Relaxed structures: NaCaVO4

In NaCaVO4, one V atom in 4 was replaced by Nb, Sn or W. All runs used one cell of 28 atoms, in which the atoms and the lattice relaxed.

NaCaVO4 (Cmcm), relaxed in vdW-DF3-opt1 (Quantum ESPRESSO):
{"group": "Cmcm", "cell": {"a": 5.846, "b": 9.245, "c": 7.119}, "sites": [["Ca", "4a", 0, 0, 0], ["Na", "4c", 0, 0.3196, 0.75], ["O", "8f", 0, 0.246, 0.0569], ["O", "8g", 0.2416, 0.4639, 0.25], ["V", "4c", 0, 0.3528, 0.25]]}

NaCaVO4 (Cmcm), relaxed in r2SCAN+D3(BJ) (our DFT code):
{"group": "Cmcm", "cell": {"a": 5.845, "b": 9.214, "c": 7.094}, "sites": [["Ca", "4a", 0, 0, 0], ["Na", "4c", 0, 0.3197, 0.75], ["O", "8f", 0, 0.2472, 0.0569], ["O", "8g", 0.2402, 0.4645, 0.25], ["V", "4c", 0, 0.3533, 0.25]]}

NaCaVO4 (Cmcm), relaxed in HSE06 (our DFT code):
{"group": "Cmcm", "cell": {"a": 5.892, "b": 9.285, "c": 7.123}, "sites": [["Ca", "4a", 0, 0, 0], ["Na", "4c", 0, 0.3211, 0.75], ["O", "8f", 0, 0.2469, 0.0594], ["O", "8g", 0.238, 0.4613, 0.25], ["V", "4c", 0, 0.3519, 0.25]]}

Nb substituting for V in NaCaVO4 (Cmcm), 1 in 4, relaxed in r2SCAN (our DFT code):
{"group": "Imm2", "cell": {"a": 5.953, "b": 14.237, "c": 9.351}, "sites": [["Ca", "4d", 0, 0.1264, 0.9971], ["Ca", "4d", 0, 0.374, 0.0027], ["Na", "2a", 0, 0, 0.6882], ["Na", "2b", 0, 0.5, 0.6709], ["Na", "4d", 0, 0.2524, 0.3223], ["Nb", "2a", 0, 0, 0.3527], ["O", "4c", 0.2388, 0.5, 0.4605], ["O", "4c", 0.2496, 0.5, 0.9732], ["O", "4d", 0, 0.1036, 0.2385], ["O", "4d", 0, 0.1553, 0.7525], ["O", "4d", 0, 0.3476, 0.7532], ["O", "4d", 0, 0.4038, 0.2473], ["O", "8e", 0.2362, 0.2504, 0.5369], ["V", "2b", 0, 0.5, 0.3518], ["V", "4d", 0, 0.2515, 0.6473]]}

Nb substituting for V in NaCaVO4 (Cmcm), 1 in 4, relaxed in PBEsol (our DFT code):
{"group": "Imm2", "cell": {"a": 5.925, "b": 14.209, "c": 9.341}, "sites": [["Ca", "4d", 0, 0.1264, 0.9972], ["Ca", "4d", 0, 0.374, 0.0025], ["Na", "2a", 0, 0, 0.6881], ["Na", "2b", 0, 0.5, 0.6706], ["Na", "4d", 0, 0.2524, 0.3224], ["Nb", "2a", 0, 0, 0.3521], ["O", "4c", 0.2402, 0.5, 0.4596], ["O", "4c", 0.2484, 0.5, 0.9724], ["O", "4d", 0, 0.1035, 0.2375], ["O", "4d", 0, 0.1553, 0.7537], ["O", "4d", 0, 0.3477, 0.7543], ["O", "4d", 0, 0.4037, 0.2459], ["O", "8e", 0.2377, 0.2504, 0.5377], ["V", "2b", 0, 0.5, 0.3511], ["V", "4d", 0, 0.2515, 0.6479]]}

Nb substituting for V in NaCaVO4 (Cmcm), 1 in 4, relaxed in vdW-DF3-opt1 (Quantum ESPRESSO):
{"group": "Imm2", "cell": {"a": 5.921, "b": 14.232, "c": 9.334}, "sites": [["Ca", "4d", 0, 0.1261, 0.9974], ["Ca", "4d", 0, 0.3737, 0.003], ["Na", "2a", 0, 0, 0.3285], ["Na", "2b", 0, 0.5, 0.3115], ["Na", "4d", 0, 0.2476, 0.6782], ["Nb", "2b", 0, 0.5, 0.6473], ["O", "4c", 0.2409, 0, 0.5391], ["O", "4c", 0.248, 0, 0.0261], ["O", "4d", 0, 0.0966, 0.7537], ["O", "4d", 0, 0.152, 0.2458], ["O", "4d", 0, 0.345, 0.2468], ["O", "4d", 0, 0.3962, 0.7622], ["O", "8e", 0.2383, 0.2495, 0.4636], ["V", "2a", 0, 0, 0.6483], ["V", "4d", 0, 0.2484, 0.3527]]}

Nb substituting for V in NaCaVO4 (Cmcm), 1 in 4, relaxed in r2SCAN+D3(BJ) (our DFT code):
{"group": "Imm2", "cell": {"a": 5.921, "b": 14.185, "c": 9.304}, "sites": [["Ca", "4d", 0, 0.1263, 0.9969], ["Ca", "4d", 0, 0.3739, 0.0028], ["Na", "2a", 0, 0, 0.6885], ["Na", "2b", 0, 0.5, 0.6716], ["Na", "4d", 0, 0.2524, 0.3218], ["Nb", "2a", 0, 0, 0.3531], ["O", "4c", 0.2394, 0.5, 0.4615], ["O", "4c", 0.2492, 0.5, 0.9744], ["O", "4d", 0, 0.104, 0.2387], ["O", "4d", 0, 0.155, 0.752], ["O", "4d", 0, 0.348, 0.7531], ["O", "4d", 0, 0.4034, 0.2476], ["O", "8e", 0.2367, 0.2505, 0.5358], ["V", "2b", 0, 0.5, 0.3523], ["V", "4d", 0, 0.2516, 0.6468]]}

Nb substituting for V in NaCaVO4 (Cmcm), 1 in 4, relaxed in HSE06 (our DFT code):
{"group": "Imm2", "cell": {"a": 5.972, "b": 14.244, "c": 9.374}, "sites": [["Ca", "4d", 0, 0.1266, 0.9974], ["Ca", "4d", 0, 0.3742, 0.0028], ["Na", "2a", 0, 0, 0.6879], ["Na", "2b", 0, 0.5, 0.67], ["Na", "4d", 0, 0.2524, 0.3228], ["Nb", "2a", 0, 0, 0.352], ["O", "4c", 0.237, 0.5, 0.4587], ["O", "4c", 0.2492, 0, 0.4709], ["O", "4d", 0, 0.1027, 0.2385], ["O", "4d", 0, 0.1562, 0.7526], ["O", "4d", 0, 0.3467, 0.7527], ["O", "4d", 0, 0.4047, 0.2476], ["O", "8e", 0.2346, 0.2501, 0.5388], ["V", "2b", 0, 0.5, 0.3512], ["V", "4d", 0, 0.2513, 0.6479]]}

Sn substituting for V in NaCaVO4 (Cmcm), 1 in 4, spin-polarized, relaxed in r2SCAN (our DFT code):
{"group": "Imm2", "cell": {"a": 5.917, "b": 14.281, "c": 9.444}, "sites": [["Ca", "4d", 0, 0.1265, 0.993], ["Ca", "4d", 0, 0.3765, 0.0046], ["Na", "2a", 0, 0, 0.6825], ["Na", "2b", 0, 0.5, 0.669], ["Na", "4d", 0, 0.2547, 0.325], ["O", "4c", 0.2399, 0.5, 0.4606], ["O", "4c", 0.2436, 0.5, 0.9827], ["O", "4d", 0, 0.1101, 0.2333], ["O", "4d", 0, 0.1579, 0.7512], ["O", "4d", 0, 0.3507, 0.7514], ["O", "4d", 0, 0.4039, 0.2496], ["O", "8e", 0.2352, 0.251, 0.5363], ["Sn", "2a", 0, 0, 0.3562], ["V", "2b", 0, 0.5, 0.3523], ["V", "4d", 0, 0.253, 0.6459]]}

Sn substituting for V in NaCaVO4 (Cmcm), 1 in 4, spin-polarized, relaxed in PBEsol (our DFT code):
{"group": "Imm2", "cell": {"a": 5.882, "b": 14.269, "c": 9.438}, "sites": [["Ca", "4d", 0, 0.1263, 0.9942], ["Ca", "4d", 0, 0.3761, 0.0044], ["Na", "2a", 0, 0, 0.6833], ["Na", "2b", 0, 0.5, 0.6679], ["Na", "4d", 0, 0.2544, 0.325], ["O", "4c", 0.2414, 0.5, 0.4591], ["O", "4c", 0.2423, 0.5, 0.9829], ["O", "4d", 0, 0.1105, 0.232], ["O", "4d", 0, 0.1582, 0.7531], ["O", "4d", 0, 0.351, 0.7523], ["O", "4d", 0, 0.4039, 0.2478], ["O", "8e", 0.2367, 0.2508, 0.5372], ["Sn", "2a", 0, 0, 0.3538], ["V", "2b", 0, 0.5, 0.3509], ["V", "4d", 0, 0.253, 0.6468]]}

Sn substituting for V in NaCaVO4 (Cmcm), 1 in 4, spin-polarized, relaxed in r2SCAN+D3(BJ) (our DFT code):
{"group": "Imm2", "cell": {"a": 5.885, "b": 14.234, "c": 9.395}, "sites": [["Ca", "4d", 0, 0.1237, 0.9954], ["Ca", "4d", 0, 0.3735, 0.0072], ["Na", "2a", 0, 0, 0.3301], ["Na", "2b", 0, 0.5, 0.3169], ["Na", "4d", 0, 0.2453, 0.6755], ["O", "4c", 0.2404, 0, 0.5382], ["O", "4c", 0.2434, 0, 0.0163], ["O", "4d", 0, 0.0964, 0.7501], ["O", "4d", 0, 0.1491, 0.2484], ["O", "4d", 0, 0.3426, 0.2493], ["O", "4d", 0, 0.3895, 0.7666], ["O", "8e", 0.2358, 0.249, 0.4648], ["Sn", "2b", 0, 0.5, 0.6438], ["V", "2a", 0, 0, 0.6472], ["V", "4d", 0, 0.247, 0.3545]]}

Sn substituting for V in NaCaVO4 (Cmcm), 1 in 4, spin-polarized, relaxed in HSE06 (our DFT code):
{"group": "Imm2", "cell": {"a": 5.936, "b": 14.277, "c": 9.476}, "sites": [["Ca", "4d", 0, 0.1233, 0.9952], ["Ca", "4d", 0, 0.3733, 0.0073], ["Na", "2a", 0, 0, 0.3325], ["Na", "2b", 0, 0.5, 0.3178], ["Na", "4d", 0, 0.2451, 0.6743], ["O", "4c", 0.2383, 0, 0.5414], ["O", "4c", 0.2442, 0, 0.0189], ["O", "4d", 0, 0.0952, 0.7501], ["O", "4d", 0, 0.1497, 0.2494], ["O", "4d", 0, 0.3407, 0.2486], ["O", "4d", 0, 0.3905, 0.7666], ["O", "8e", 0.2334, 0.249, 0.4619], ["Sn", "2b", 0, 0.5, 0.6433], ["V", "2a", 0, 0, 0.6483], ["V", "4d", 0, 0.2467, 0.3534]]}

W substituting for V in NaCaVO4 (Cmcm), 1 in 4, spin-polarized, relaxed in r2SCAN (our DFT code):
{"group": "Imm2", "cell": {"a": 5.942, "b": 14.277, "c": 9.336}, "sites": [["Ca", "4d", 0, 0.1334, 0.9959], ["Ca", "4d", 0, 0.3739, 0.0085], ["Na", "2a", 0, 0, 0.3389], ["Na", "2b", 0, 0.5, 0.2977], ["Na", "4d", 0, 0.2443, 0.6747], ["O", "4c", 0.2432, 0.5, 0.5292], ["O", "4c", 0.2432, 0, 0.5421], ["O", "4d", 0, 0.0968, 0.7576], ["O", "4d", 0, 0.1476, 0.2445], ["O", "4d", 0, 0.344, 0.2488], ["O", "4d", 0, 0.3998, 0.7535], ["O", "8e", 0.2396, 0.247, 0.464], ["V", "2a", 0, 0, 0.6523], ["V", "4d", 0, 0.2455, 0.351], ["W", "2b", 0, 0.5, 0.6433]]}

W substituting for V in NaCaVO4 (Cmcm), 1 in 4, spin-polarized, relaxed in PBEsol (our DFT code):
{"group": "Imm2", "cell": {"a": 5.912, "b": 14.238, "c": 9.339}, "sites": [["Ca", "4d", 0, 0.1258, 0.9919], ["Ca", "4d", 0, 0.3673, 0.004], ["Na", "2a", 0, 0, 0.7001], ["Na", "2b", 0, 0.5, 0.6614], ["Na", "4d", 0, 0.2556, 0.3252], ["O", "4c", 0.2441, 0.5, 0.4573], ["O", "4c", 0.2448, 0, 0.4708], ["O", "4d", 0, 0.1006, 0.2443], ["O", "4d", 0, 0.1564, 0.753], ["O", "4d", 0, 0.3518, 0.7566], ["O", "4d", 0, 0.4033, 0.2412], ["O", "8e", 0.2404, 0.2529, 0.5371], ["V", "2b", 0, 0.5, 0.3471], ["V", "4d", 0, 0.2543, 0.6494], ["W", "2a", 0, 0, 0.3553]]}

W substituting for V in NaCaVO4 (Cmcm), 1 in 4, spin-polarized, relaxed in r2SCAN+D3(BJ) (our DFT code):
{"group": "Imm2", "cell": {"a": 5.913, "b": 14.227, "c": 9.287}, "sites": [["Ca", "4d", 0, 0.1332, 0.996], ["Ca", "4d", 0, 0.3738, 0.0084], ["Na", "2a", 0, 0, 0.3378], ["Na", "2b", 0, 0.5, 0.2981], ["Na", "4d", 0, 0.2446, 0.6753], ["O", "4c", 0.2435, 0, 0.5406], ["O", "4c", 0.244, 0.5, 0.5282], ["O", "4d", 0, 0.097, 0.757], ["O", "4d", 0, 0.1472, 0.2446], ["O", "4d", 0, 0.3446, 0.2495], ["O", "4d", 0, 0.3995, 0.7535], ["O", "8e", 0.24, 0.247, 0.4652], ["V", "2a", 0, 0, 0.6513], ["V", "4d", 0, 0.2455, 0.3514], ["W", "2b", 0, 0.5, 0.643]]}

W substituting for V in NaCaVO4 (Cmcm), 1 in 4, spin-polarized, relaxed in HSE06 (our DFT code):
{"group": "Imm2", "cell": {"a": 5.963, "b": 14.316, "c": 9.352}, "sites": [["Ca", "4d", 0, 0.1287, 0.9912], ["Ca", "4d", 0, 0.3654, 0.0025], ["Na", "2a", 0, 0, 0.7005], ["Na", "2b", 0, 0.5, 0.6642], ["Na", "4d", 0, 0.2561, 0.3267], ["O", "4c", 0.2381, 0.5, 0.4563], ["O", "4c", 0.2418, 0, 0.4687], ["O", "4d", 0, 0.0991, 0.2459], ["O", "4d", 0, 0.1551, 0.7507], ["O", "4d", 0, 0.352, 0.7551], ["O", "4d", 0, 0.4058, 0.2438], ["O", "8e", 0.24, 0.2527, 0.5371], ["V", "2b", 0, 0.5, 0.3488], ["V", "4d", 0, 0.2539, 0.6502], ["W", "2a", 0, 0, 0.3559]]}
